Relaxed structures: Ga5Al2P7

One point defect at a time was put into Ga5Al2P7: P vacancy (site 3 of 7); Ga vacancy (site 5 of 5). The perfect cell has 42 atoms. Its lattice was held, and the atoms relaxed.

Ga5Al2P7 (R3m), relaxed in r2SCAN:
{"group": "R3m", "cell": {"a": 3.861, "c": 66.192}, "sites": [["Al", "3a", 0, 0, 0.2856], ["Al", "3a", 0, 0, 0.7143], ["Ga", "3a", 0, 0, 0], ["Ga", "3a", 0, 0, 0.1429], ["Ga", "3a", 0, 0, 0.4287], ["Ga", "3a", 0, 0, 0.5713], ["Ga", "3a", 0, 0, 0.8571], ["P", "3a", 0, 0, 0.0358], ["P", "3a", 0, 0, 0.1785], ["P", "3a", 0, 0, 0.3214], ["P", "3a", 0, 0, 0.4644], ["P", "3a", 0, 0, 0.607], ["P", "3a", 0, 0, 0.7501], ["P", "3a", 0, 0, 0.8927]]}

Ga5Al2P7 (R3m), relaxed in PBEsol:
{"group": "R3m", "cell": {"a": 3.853, "c": 66.053}, "sites": [["Al", "3a", 0, 0, 0.2856], ["Al", "3a", 0, 0, 0.7144], ["Ga", "3a", 0, 0, 0.1429], ["Ga", "3a", 0, 0, 0.4288], ["Ga", "3a", 0, 0, 0.5712], ["Ga", "3a", 0, 0, 0.8571], ["Ga", "3a", 0, 0, 0], ["P", "3a", 0, 0, 0.1073], ["P", "3a", 0, 0, 0.2498], ["P", "3a", 0, 0, 0.393], ["P", "3a", 0, 0, 0.5356], ["P", "3a", 0, 0, 0.6786], ["P", "3a", 0, 0, 0.8214], ["P", "3a", 0, 0, 0.9642]]}

A neutral P vacancy (site 3 of 7) in Ga5Al2P7 (R3m), 42-atom cell, spin-polarized, relaxed in r2SCAN:
41
Lattice="0 6.6874 0 -5.7915 -3.3437 0 -1.9305 1.1146 22.0641" pbc="T T T"
P -5.796 1.117 0.761
P -1.935 1.116 0.775
P -3.865 4.462 0.775
Al -5.792 1.115 3.152
Al -1.93 1.112 3.161
Al -3.859 4.459 3.161
P -5.79 -1.114 3.96
P -3.861 2.228 3.96
P -1.928 5.571 3.97
Ga -5.786 -1.117 6.343
Ga -3.856 2.226 6.343
Ga -1.922 5.568 6.36
P -3.859 -0.001 7.149
P -5.778 3.346 7.153
P -1.925 3.331 7.153
Ga -3.849 -0.007 9.527
Ga -5.774 3.346 9.535
Ga -1.924 3.327 9.535
P -5.801 1.12 10.321
P -1.92 1.078 10.347
P -3.824 4.468 10.347
Ga -1.923 0.974 12.739
Ga -5.855 1.151 12.695
Ga -3.735 4.522 12.739
P -5.784 -1.121 13.399
P -3.852 2.226 13.399
Ga -1.959 5.589 15.439
Ga -5.806 -1.104 15.734
Ga -3.877 2.237 15.734
P -5.847 3.33 16.443
P -1.947 3.399 16.443
P -3.843 -0.01 16.456
Al -3.847 -0.008 18.841
Al -5.828 3.335 18.832
Al -1.941 3.379 18.832
P -5.788 1.113 19.641
P -1.94 1.139 19.641
P -3.886 4.454 19.641
Ga -5.793 1.115 22.024
Ga -1.935 1.123 22.023
Ga -3.871 4.458 22.023

A neutral P vacancy (site 3 of 7) in Ga5Al2P7 (R3m), 42-atom cell, spin-polarized, relaxed in PBEsol:
41
Lattice="0 6.6732 0 -5.7791 -3.3366 0 -1.9264 1.1122 22.0178" pbc="T T T"
P -5.781 1.113 0.753
P -1.928 1.112 0.77
P -3.853 4.451 0.77
Al -5.781 1.113 3.143
Al -1.926 1.11 3.154
Al -3.851 4.45 3.154
P -5.779 -1.11 3.957
P -3.854 2.223 3.957
P -1.924 5.56 3.971
Ga -5.778 -1.112 6.334
Ga -3.852 2.223 6.334
Ga -1.923 5.559 6.356
P -3.857 0.003 7.144
P -5.769 3.342 7.147
P -1.926 3.325 7.147
Ga -3.848 -0.003 9.519
Ga -5.768 3.342 9.523
Ga -1.926 3.324 9.523
P -5.798 1.123 10.315
P -1.921 1.078 10.338
P -3.821 4.462 10.338
Ga -1.92 0.948 12.725
Ga -5.874 1.167 12.689
Ga -3.708 4.525 12.725
P -5.774 -1.116 13.37
P -3.846 2.222 13.37
Ga -1.946 5.572 15.347
Ga -5.788 -1.105 15.703
Ga -3.864 2.228 15.703
P -3.818 -0.02 16.405
P -5.839 3.314 16.394
P -1.937 3.399 16.394
Al -3.828 -0.014 18.789
Al -5.814 3.322 18.781
Al -1.931 3.375 18.781
P -5.766 1.105 19.595
P -1.93 1.138 19.595
P -3.877 4.439 19.595
Ga -5.776 1.11 21.973
Ga -1.927 1.12 21.973
Ga -3.86 4.446 21.973

A neutral Ga vacancy (site 5 of 5) in Ga5Al2P7 (R3m), 42-atom cell, relaxed in r2SCAN:
41
Lattice="0 6.6874 0 -5.7915 -3.3437 0 -1.9305 1.1146 22.0641" pbc="T T T"
Ga -3.861 0.001 0.038
Ga -5.79 3.343 0.039
Ga -1.932 3.343 0.038
P -5.786 1.117 0.829
P -1.936 1.118 0.828
P -3.861 4.453 0.829
Al -5.761 1.132 3.23
Al -1.961 1.132 3.23
Al -3.861 4.423 3.23
P -5.791 -1.115 3.957
P -1.93 5.573 3.957
P -3.861 2.229 4.052
Ga -5.791 -1.115 6.327
Ga -1.93 5.573 6.327
P -3.861 0.119 7.034
P -5.688 3.284 7.035
P -2.034 3.284 7.034
Ga -3.861 0.017 9.381
Ga -5.776 3.335 9.382
Ga -1.946 3.335 9.381
P -5.794 1.113 10.206
P -1.928 1.113 10.206
P -3.861 4.461 10.206
Ga -5.796 1.112 12.573
Ga -1.926 1.112 12.573
Ga -3.861 4.463 12.573
P -5.792 -1.115 13.374
P -3.861 2.229 13.365
P -1.93 5.573 13.374
Ga -5.791 -1.115 15.743
Ga -3.861 2.229 15.737
Ga -1.93 5.573 15.743
P -3.861 0.001 16.54
P -5.791 3.343 16.543
P -1.931 3.343 16.54
Al -3.861 0.001 18.925
Al -5.791 3.344 18.929
Al -1.931 3.343 18.925
P -5.792 1.113 19.717
P -1.932 1.115 19.718
P -3.859 4.459 19.717

A neutral Ga vacancy (site 5 of 5) in Ga5Al2P7 (R3m), 42-atom cell, relaxed in PBEsol:
41
Lattice="0 6.6732 0 -5.7791 -3.3366 0 -1.9264 1.1122 22.0178" pbc="T T T"
Ga -3.853 -0.002 0.055
Ga -5.78 3.337 0.055
Ga -1.925 3.338 0.055
P -5.769 1.117 0.849
P -1.935 1.117 0.847
P -3.852 4.438 0.849
Al -5.723 1.143 3.251
Al -1.981 1.144 3.25
Al -3.851 4.384 3.251
P -5.778 -1.113 3.954
P -1.925 5.561 3.954
P -3.851 2.223 4.193
Ga -5.779 -1.113 6.32
Ga -1.926 5.562 6.32
P -3.853 0.181 6.982
P -5.622 3.246 6.984
P -2.083 3.247 6.982
Ga -3.853 0.022 9.332
Ga -5.762 3.327 9.334
Ga -1.945 3.326 9.332
P -5.785 1.109 10.161
P -1.922 1.11 10.161
P -3.853 4.455 10.161
Ga -5.786 1.109 12.527
Ga -1.922 1.109 12.528
Ga -3.853 4.456 12.527
P -5.78 -1.112 13.334
P -3.854 2.225 13.319
P -1.927 5.562 13.334
Ga -5.779 -1.113 15.702
Ga -3.854 2.225 15.692
Ga -1.926 5.561 15.702
P -3.853 0.002 16.499
P -5.778 3.336 16.505
P -1.928 3.336 16.499
Al -3.853 0.001 18.886
Al -5.779 3.336 18.894
Al -1.927 3.336 18.886
P -5.78 1.109 19.689
P -1.929 1.114 19.689
P -3.85 4.451 19.689
